Relaxed structures: CuAlSiSe4

Biaxial strain was applied to CuAlSiSe4 in the (001) plane. Positive strain is tensile. Indices refer to the conventional cell of the ordered crystal (I-4). The atoms and the rest of the lattice relaxed, so that the only stress is the imposed one.

CuAlSiSe4 (I-4), -3% biaxial strain in the (001) plane, relaxed in PBE:
{"group": "I-4", "cell": {"a": 5.355, "c": 10.996}, "sites": [["Al", "2d", 0, 0.5, 0.75], ["Cu", "2a", 0, 0, 0], ["Se", "8g", 0.2233, 0.2583, 0.3713], ["Si", "2b", 0, 0, 0.5]]}

CuAlSiSe4 (I-4), -1.5% biaxial strain in the (001) plane, relaxed in PBE:
{"group": "I-4", "cell": {"a": 5.437, "c": 10.852}, "sites": [["Al", "2d", 0, 0.5, 0.75], ["Cu", "2a", 0, 0, 0], ["Se", "8g", 0.225, 0.2553, 0.3714], ["Si", "2b", 0, 0, 0.5]]}

CuAlSiSe4 (I-4), +1.5% biaxial strain in the (001) plane, relaxed in PBE:
{"group": "I-4", "cell": {"a": 5.603, "c": 10.555}, "sites": [["Al", "2d", 0, 0.5, 0.75], ["Cu", "2a", 0, 0, 0], ["Se", "8g", 0.2282, 0.249, 0.3717], ["Si", "2b", 0, 0, 0.5]]}

CuAlSiSe4 (I-4), +3% biaxial strain in the (001) plane, relaxed in PBE:
{"group": "I-4", "cell": {"a": 5.686, "c": 10.4}, "sites": [["Al", "2d", 0, 0.5, 0.75], ["Cu", "2a", 0, 0, 0], ["Se", "8g", 0.2298, 0.2458, 0.3718], ["Si", "2b", 0, 0, 0.5]]}

CuAlSiSe4 (I-4), +3% biaxial strain in the (001) plane, other dimensions held, relaxed in PBE:
{"group": "I-4", "cell": {"a": 5.686, "c": 10.705}, "sites": [["Al", "2d", 0, 0.5, 0.75], ["Cu", "2a", 0, 0, 0], ["Se", "8g", 0.232, 0.2432, 0.3737], ["Si", "2b", 0, 0, 0.5]]}
